Relaxed structures: MoP

Biaxial strain was applied to MoP in the (10-10) plane. Positive strain is tensile. The atoms and the rest of the lattice relaxed, so that the only stress is the imposed one.

MoP (P-6m2), relaxed in vdW-DF-cx (Quantum ESPRESSO):
{"group": "P-6m2", "cell": {"a": 3.214, "c": 3.186}, "sites": [["Mo", "1e", "2/3", "1/3", 0], ["P", "1b", 0, 0, 0.5]]}

MoP (P-6m2), -2% biaxial strain in the (10-10) plane, relaxed in PBE (VASP):
{"group": "Amm2", "cell": {"a": 3.131, "b": 3.176, "c": 5.71}, "sites": [["Mo", "2a", 0, 0, 0.0018], ["P", "2b", 0.5, 0, 0.3315]]}

MoP (P-6m2), -2% biaxial strain in the (10-10) plane, relaxed in vdW-DF-cx (Quantum ESPRESSO):
{"group": "Amm2", "cell": {"a": 3.122, "b": 3.15, "c": 5.664}, "sites": [["Mo", "2a", 0, 0, 0.0019], ["P", "2b", 0.5, 0, 0.3314]]}

MoP (P-6m2), -2% biaxial strain in the (10-10) plane, relaxed in r2SCAN (VASP):
{"group": "Amm2", "cell": {"a": 3.119, "b": 3.171, "c": 5.696}, "sites": [["Mo", "2a", 0, 0, 0.0017], ["P", "2b", 0.5, 0, 0.3317]]}

MoP (P-6m2), -1% biaxial strain in the (10-10) plane, relaxed in PBE (VASP):
{"group": "Amm2", "cell": {"a": 3.163, "b": 3.209, "c": 5.66}, "sites": [["Mo", "2a", 0, 0, 0.0009], ["P", "2b", 0.5, 0, 0.3325]]}

MoP (P-6m2), -1% biaxial strain in the (10-10) plane, relaxed in vdW-DF-cx (Quantum ESPRESSO):
{"group": "Amm2", "cell": {"a": 3.154, "b": 3.182, "c": 5.613}, "sites": [["Mo", "2a", 0, 0, 0.0009], ["P", "2b", 0.5, 0, 0.3324]]}

MoP (P-6m2), -1% biaxial strain in the (10-10) plane, relaxed in r2SCAN (VASP):
{"group": "Amm2", "cell": {"a": 3.15, "b": 3.204, "c": 5.649}, "sites": [["Mo", "2a", 0, 0, 0.0008], ["P", "2b", 0.5, 0, 0.3325]]}

MoP (P-6m2), +1% biaxial strain in the (10-10) plane, relaxed in PBE (VASP):
{"group": "Amm2", "cell": {"a": 3.227, "b": 3.274, "c": 5.57}, "sites": [["Mo", "2a", 0, 0, 0.0008], ["P", "2b", 0.5, 0, 0.6659]]}

MoP (P-6m2), +1% biaxial strain in the (10-10) plane, relaxed in vdW-DF-cx (Quantum ESPRESSO):
{"group": "Amm2", "cell": {"a": 3.218, "b": 3.246, "c": 5.523}, "sites": [["Mo", "2a", 0, 0, 0.0009], ["P", "2b", 0.5, 0, 0.6658]]}

MoP (P-6m2), +1% biaxial strain in the (10-10) plane, relaxed in r2SCAN (VASP):
{"group": "Amm2", "cell": {"a": 3.214, "b": 3.268, "c": 5.563}, "sites": [["Mo", "2a", 0, 0, 0.9993], ["P", "2b", 0.5, 0, 0.3341]]}

MoP (P-6m2), +2% biaxial strain in the (10-10) plane, relaxed in PBE (VASP):
{"group": "Amm2", "cell": {"a": 3.259, "b": 3.306, "c": 5.528}, "sites": [["Mo", "2a", 0, 0, 0.0016], ["P", "2b", 0.5, 0, 0.6651]]}

MoP (P-6m2), +2% biaxial strain in the (10-10) plane, relaxed in vdW-DF-cx (Quantum ESPRESSO):
{"group": "Amm2", "cell": {"a": 3.25, "b": 3.278, "c": 5.48}, "sites": [["Mo", "2a", 0, 0, 0.0017], ["P", "2b", 0.5, 0, 0.665]]}

MoP (P-6m2), +2% biaxial strain in the (10-10) plane, relaxed in r2SCAN (VASP):
{"group": "Amm2", "cell": {"a": 3.246, "b": 3.301, "c": 5.522}, "sites": [["Mo", "2a", 0, 0, 0.0014], ["P", "2b", 0.5, 0, 0.6652]]}

MoP (P-6m2), +2% biaxial strain in the (10-10) plane, other dimensions held, relaxed in PBE (VASP):
{"group": "Amm2", "cell": {"a": 3.259, "b": 3.306, "c": 5.614}, "sites": [["Mo", "2a", 0, 0, 0.0008], ["P", "2b", 0.5, 0, 0.6658]]}

MoP (P-6m2), +2% biaxial strain in the (10-10) plane, other dimensions held, relaxed in vdW-DF-cx (Quantum ESPRESSO):
{"group": "Amm2", "cell": {"a": 3.25, "b": 3.278, "c": 5.567}, "sites": [["Mo", "2a", 0, 0, 0.0009], ["P", "2b", 0.5, 0, 0.6658]]}

MoP (P-6m2), +2% biaxial strain in the (10-10) plane, other dimensions held, relaxed in r2SCAN (VASP):
{"group": "Amm2", "cell": {"a": 3.246, "b": 3.301, "c": 5.605}, "sites": [["Mo", "2a", 0, 0, 0.0008], ["P", "2b", 0.5, 0, 0.6659]]}
